Crystal record: YWN3 (C2/m)

The starting structure is a calculated one from the Alexandria database (agm003105341).

HSE06: hybrid DFT (our DFT code), gave the structure
r2SCAN: meta-GGA DFT (our DFT code), relaxed for itself
r2SCAN+SOC: meta-GGA DFT (our DFT code), relaxed for itself

Computing times, on virtual CPUs of a shared AMD EPYC server
Method | k-points | One run
HSE06 (our DFT code) | 7×4×7 | 56 s on 4 CPUs
r2SCAN (our DFT code) | 7×4×7 | 58 s on 1 CPU
MS-PBEl (VASP) | 7×4×7 | not given
r2SCAN+SOC (our DFT code) | 7×4×7 | 64 s on 2 CPUs
HSE12s (our DFT code) | 4×3×4 | 63 s on 1 CPU
One run is the wall time to compute the 10-atom cell from scratch, at fixed geometry with those k-points, plus any analysis of its bands, orbitals and charges, which differs between methods. Semilocal runs correct the energies, forces and stresses of HSE12s (our DFT code) for a coarse k-mesh, and a single run's time leaves them out.

Band gap (eV): HSE06 gives 1.32, r2SCAN gives 0.88, r2SCAN+SOC gives 0.87
Formation energy (eV/atom): HSE06 gives −0.979, r2SCAN gives −1.156, r2SCAN+SOC gives −1.144
Volume per atom (Å³): HSE06 gives 14.29, r2SCAN gives 14.41, r2SCAN+SOC gives 14.40
Harmonic-mean electron mass (m_e): r2SCAN gives 0.467, r2SCAN+SOC gives 0.472
Harmonic-mean hole mass (m_e): r2SCAN gives 1.34, r2SCAN+SOC gives 1.35

In HSE06 the gap is indirect. PBEsol in our DFT code disagrees on the band gap, giving 0.23 eV. Local-orbital PBEsol in the program SIESTA disagrees on the band gap, giving 0.44 eV.

At 0 K, PBEsol in our DFT code finds no imaginary vibration at the zone centre.

The crystal is monoclinic (C2/m). Its primitive cell in POSCAR format:
YWN3
1.0
0 3.5359 0
-0.312 0 5.8964
6.8531 -1.7679 0.0167
N Y W
6 2 2
Direct
0.0352 0.7181 0.0704
0.9648 0.2819 0.9296
0.3127 0.3578 0.6255
0.6873 0.6422 0.3745
0.3878 0.8864 0.7756
0.6122 0.1136 0.2244
0.1422 0.3775 0.2843
0.8578 0.6225 0.7157
0.4195 0.1857 0.8391
0.5805 0.8143 0.1609